CdSeMoO6 (P-421m)

CdSeMoO6 was derived from CdTeMoO6 (P-421m) by replacing Te by Se.

VASP relaxed the cell in rev-vdW-DF2, with PBE PAW potentials (O, Se, Mo_sv, Cd), a 520 eV cutoff, Gaussian smearing of 0.1 eV.

Computing times, on virtual CPUs of a shared server
Method | k-points | One run
rev-vdW-DF2 (VASP) | 7×7×4 | 2.5 min on 8 CPUs
One run is the wall time to compute the 18-atom cell from scratch, at fixed geometry with those k-points, plus any analysis of its bands, orbitals and charges, which differs between methods.

A machine-learned potential finds that this structure, once disturbed, distorts and gains at least 16 meV per atom.

data_CdSeMoO6
_symmetry_space_group_name_H-M 'P-421m'
_symmetry_Int_Tables_number 113
_cell_length_a 5.219
_cell_length_b 5.219
_cell_length_c 8.956
_cell_angle_alpha 90
_cell_angle_beta 90
_cell_angle_gamma 90
loop_
_atom_site_label
_atom_site_fract_x
_atom_site_fract_y
_atom_site_fract_z
O1 0.1867 0.3133 0.0612
O2 0.3157 0.1843 0.3718
O3 0.2816 0.2184 0.7141
Mo1 0 0.5 0.1758
Cd1 0 0 0.5
Se1 0.5 0 0.251

Cd has 8 O at 2.23 to 2.67 Å; Mo has 4 O at 1.72 to 1.89 Å; Se has 4 O at 1.74 to 2.10 Å.

Method | Band gap (eV) | Formation energy (eV/atom) | Volume per atom (Å³)
rev-vdW-DF2 | 2.92 | −1.510 | 13.55

In rev-vdW-DF2 the gap is indirect; the valence edge is mainly O p; the conduction edge is mainly Mo d, O p and Se p.